Orthorhombic CsHg2GaSe4 from first principles

The starting structure is a calculated one from the Alexandria database (agm004774198).

r2SCAN: meta-GGA DFT (our DFT code), gave the structure
HSE06: hybrid DFT (VASP), at the r2SCAN geometry
PBEsol: plane-wave DFT (our DFT code), relaxed for itself
SevenNet-0: machine-learned potential, relaxed for itself

Computing times, on virtual CPUs of a shared AMD EPYC server
Method | k-points | One run
r2SCAN (our DFT code) | 5×5×5 | 2 min on 1 CPU
PBEsol (our DFT code) | 5×5×5 | 78 s on 1 CPU
r2SCAN+D4 (our DFT code) | 5×5×5 | 56 s on 1 CPU
SCAN+rVV10 (VASP) | 5×5×5 | not given
r2SCANh (VASP) | 3×3×3 | not given
HSE06 (VASP) | 3×3×3 | not given
SevenNet-0 | n/a | under 1 s on 1 CPU
One run is the wall time to compute the 8-atom cell from scratch, at fixed geometry with those k-points, plus any analysis of its bands, orbitals and charges, which differs between methods.

Spin-orbit coupling is left out of the properties listed below, though the crystal holds Hg.

data_CsHg2GaSe4
_symmetry_space_group_name_H-M 'I222'
_symmetry_Int_Tables_number 23
_cell_length_a 6.698
_cell_length_b 8.482
_cell_length_c 9.307
_cell_angle_alpha 90
_cell_angle_beta 90
_cell_angle_gamma 90
loop_
_atom_site_label
_atom_site_fract_x
_atom_site_fract_y
_atom_site_fract_z
Ga1 0 0 0.5
Se1 0.201 0.171 0.3487
Cs1 0 0 0
Hg1 0 0.5 0.1699

Cs has 8 Se at 3.71 to 3.80 Å; Ga has 4 Se at 2.43 Å.

Band gap (eV): r2SCAN gives 1.74, HSE06 gives 2.33, PBEsol gives 1.29
Formation energy (eV/atom): r2SCAN gives −0.714, PBEsol gives −0.573, SevenNet-0 gives −0.594
Volume per atom (Å³): r2SCAN gives 33.05, PBEsol gives 31.35, SevenNet-0 gives 35.33
Bulk modulus (GPa): PBEsol gives 17
Harmonic-mean electron mass (m_e): r2SCAN gives 0.270, PBEsol gives 0.241
Harmonic-mean hole mass (m_e): r2SCAN gives 1.52, PBEsol gives 1.26
Mean electronic permittivity: r2SCAN gives 5.23
Shear modulus (GPa): PBEsol gives 9

In r2SCAN the gap is direct; the valence edge is mainly Se p.

At 0 K, r2SCAN finds a vibration that is very soft or unstable.